Computed properties of Au4CuGa (Cmmm)

The starting structure is a calculated one from the Alexandria database (agm005769682).

The geometry is from r2SCAN (our DFT code, 500 eV cutoff) under symmetry constraints. Values from the hybrid HSE06 (our DFT code), PBEsol (our DFT code) and the machine-learned potential MACE-MPA-0 follow a separate relaxation.

Computing times, on virtual CPUs of a shared Intel Xeon server
Method | k-points | One run
r2SCAN (our DFT code) | 10×10×9 | 2.7 min on 1 CPU
r2SCAN (GPAW) | 10×10×9 | not given
PBEsol (our DFT code) | 10×10×9 | 1.9 min on 1 CPU
r2SCAN+rVV10 (our DFT code) | 10×10×9 | 1.7 min on 1 CPU
MS-PBEl (VASP) | 10×10×9 | not given
HSE06 (our DFT code) | 8×8×7 | 76 s on 6 CPUs
HSE12 (our DFT code) | 8×8×7 | 72 s on 6 CPUs
MACE-MPA-0 | n/a | under 1 s on 1 CPU
One run is the wall time to compute the 6-atom cell from scratch, at fixed geometry with those k-points, plus any analysis of its bands, orbitals and charges, which differs between methods.

HSE06 tends to make a metal's bands too wide and its moments too large, so a GGA is often nearer to measurement. The density of states is a broadened average over interpolated bands, and can be 20% or more from the value at the Fermi level itself.

The crystal is orthorhombic (Cmmm). Its primitive cell in extended XYZ format, in Å:
6
Lattice="2.0651 -5.6734 0 2.0651 5.6734 0 0 0 4.1326" pbc="T T T"
Cu 0 0 0
Ga 2.065 0 2.066
Au 2.065 -1.771 0
Au 2.065 1.771 0
Au 2.065 -3.934 2.066
Au 2.065 3.934 2.066

Property | r2SCAN | HSE06 | PBEsol | MACE-MPA-0
Formation energy (eV/atom) | −0.079 | −0.118 | −0.101 | −0.090
Volume per atom (Å³) | 16.14 | 16.23 | 15.75 | 16.70
Bulk modulus (GPa) | 144 | n/a | 159 | 120
Density of states at E_F (states/eV per atom) | 0.31 | 0.23 | 0.33 | n/a
Shear modulus (GPa) | 21 | n/a | 24 | 16
Debye temperature from elasticity (K) | 154 | n/a | 165 | 135
Highest phonon at Γ (cm⁻¹) | n/a | 168 | 182 | 162

It has no band gap in r2SCAN. It has none in HSE06 or HSE12 either. Local-orbital BLYP in the program SIESTA has no result, as it relaxes the crystal to another structure.

At 0 K, PBEsol finds no imaginary vibration at the zone centre.